Crystal record: Sr3PbSe4 (Pmmm)

Sr3PbSe4 was derived from Ca3PbSe4 (Pmmm) by replacing Ca by Sr.

Method
Our DFT code relaxed the cell in r2SCAN, with our DFT code's soft PAW datasets, plane waves to 500 eV, Gaussian smearing of 0.1 eV. A copy was also relaxed with the hybrid HSE06 (our DFT code), PBEsol (our DFT code) and the machine-learned potential PET-OMat-S.

Computing times, on virtual CPUs of a shared Intel Xeon server
Method | k-points | One run
r2SCAN (our DFT code) | 9×6×4 | 2.4 min on 1 CPU
r2SCAN (VASP) | 9×6×4 | not given
PBEsol (our DFT code) | 9×6×4 | 86 s on 1 CPU
r2SCANh (VASP) | 4×3×2 | not given
HSE06 (our DFT code) | 9×6×4 | 82 s on 8 CPUs
PET-OMat-S | n/a | under 1 s on 1 CPU
One run is the wall time to compute the 8-atom cell from scratch, at fixed geometry with those k-points, plus any analysis of its bands, orbitals and charges, which differs between methods. Semilocal runs correct the energies, forces and stresses of r2SCANh (VASP) for a coarse k-mesh, and a single run's time leaves them out.

Spin-orbit coupling is left out of the properties listed below, though the crystal holds Pb.

Structure
Orthorhombic, Pmmm (No. 47), with a = 4.423 Å, b = 6.246 Å, c = 8.854 Å
Sr 1a (0, 0, 0), 2t (1/2, 1/2, 0.252)
Se 1e (0, 1/2, 0), 1g (0, 1/2, 1/2), 2s (1/2, 0, 0.250)
Pb 1c (0, 0, 1/2)

Sr has 6 Se at 3.12 to 3.14 Å; Pb has 6 Se at 3.12 to 3.13 Å.

Properties
Band gap (eV): r2SCAN gives 2.28, HSE06 gives 2.52, PBEsol gives 1.88
Formation energy (eV/atom): r2SCAN gives −1.952, HSE06 gives −1.847, PBEsol gives −1.691, PET-OMat-S gives −1.689
Volume per atom (Å³): r2SCAN gives 30.58, HSE06 gives 30.52, PBEsol gives 29.47, PET-OMat-S gives 31.06
Bulk modulus (GPa): PBEsol gives 47, PET-OMat-S gives 39
Harmonic-mean electron mass (m_e): HSE06 gives 0.211, PBEsol gives 0.200
Harmonic-mean hole mass (m_e): r2SCAN gives 0.44, HSE06 gives 0.40, PBEsol gives 0.39
Shear modulus (GPa): PBEsol gives 28, PET-OMat-S gives 26

In r2SCAN the gap is indirect; the valence edge is mainly Se p; the conduction edge is mainly Pb p.

Stability
At 0 K, PBEsol finds no imaginary vibration at the zone centre.